Tetragonal Cs3RbCl2Br2 from first principles

Cs3RbCl2Br2 was derived from Cs2ClBr (P4/mmm; itself made from CsCl by substitution) by replacing 25% of the Cs by Rb in an ordered pattern.

The geometry is from PBE (Quantum ESPRESSO, 40 Ry cutoff) under symmetry constraints. Single-point runs followed with the hybrid HSE06@PBE (GPAW). Values from the machine-learned potential PET-OMAD-S follow a separate relaxation.

Computing times, on virtual CPUs of a shared server
Method | k-points | One run
PBE (Quantum ESPRESSO) | 4×4×4 | 3 min on 2 CPUs
HSE06@PBE (GPAW) | 2×2×2 | not given
PET-OMAD-S | n/a | under 1 s on 1 CPU
One run is the wall time to compute the 8-atom cell from scratch, at fixed geometry with those k-points, plus any analysis of its bands, orbitals and charges, which differs between methods.

The formation energy's elemental references include the Br2 molecule.

The crystal is tetragonal (I4/mmm). Its primitive cell in fractional coordinates:
a, b, c = 7.138, 7.138, 8.775 Å; α, β, γ = 114°, 114°, 90°
Cl 0.2411 0.2411 0.4821
Cl 0.7589 0.7589 0.5179
Br 0 0.5 0
Br 0.5 0 0
Rb 0 0 0
Cs 0.5 0.5 0
Cs 0.25 0.75 0.5
Cs 0.75 0.25 0.5

Rb has 4 Br at 3.57 and 2 Cl at 3.46 Å.

At 0 K, PBE finds no imaginary vibration at the zone centre. Its PBE energy of mixing from Cs2ClBr and Rb2ClBr in the P4/mmm structure is +3 meV/atom.

Property | Method and value
Band gap (eV) | PBE gives 4.43, HSE06@PBE gives 5.52
Formation energy (eV/atom) | PBE gives −1.934, PET-OMAD-S gives −1.930
Volume per atom (Å³) | PBE gives 45.71, PET-OMAD-S gives 42.43
Bulk modulus (GPa) | PET-OMAD-S gives 13
Shear modulus (GPa) | PET-OMAD-S gives 6
Debye temperature from elasticity (K) | PET-OMAD-S gives 128

In PBE the gap is nearly direct in this ordered cell; the valence edge is mainly Br p.